Relaxed structures: Zn3STe2

In Zn3STe2, every Zn atom was replaced by Cd or Hg. Each began in the structure of Zn3STe2, and the atoms and the lattice relaxed within its symmetry.

Hg3STe2 (I-4m2), relaxed in PBEsol (VASP):
{"group": "I-4m2", "cell": {"a": 4.487, "c": 18.727}, "sites": [["Hg", "2b", 0, 0, 0.5], ["Hg", "4e", 0, 0, 0.179], ["S", "2c", 0, 0.5, 0.25], ["Te", "4f", 0, 0.5, 0.5896]]}

Hg3STe2 (I-4m2), relaxed in PBE (SIESTA):
{"group": "I-4m2", "cell": {"a": 4.552, "c": 19.27}, "sites": [["Hg", "2b", 0, 0, 0.5], ["Hg", "4e", 0, 0, 0.1793], ["S", "2c", 0, 0.5, 0.25], ["Te", "4f", 0, 0.5, 0.5897]]}
